Relaxed structures: VSnSe4

In VSnSe4, every V atom was replaced by Nb or Ta. Each began in the structure of VSnSe4, and the atoms and the lattice relaxed within its symmetry.

TaSnSe4 (P-3m1), held on the lattice of VSnSe4, relaxed in PBE+D3(BJ) (VASP):
{"group": "P-3m1", "cell": {"a": 3.65, "c": 11.639}, "sites": [["Se", "2d", "1/3", "2/3", 0.1413], ["Se", "2d", "1/3", "2/3", 0.6346], ["Sn", "1a", 0, 0, 0], ["Ta", "1b", 0, 0, 0.5]]}
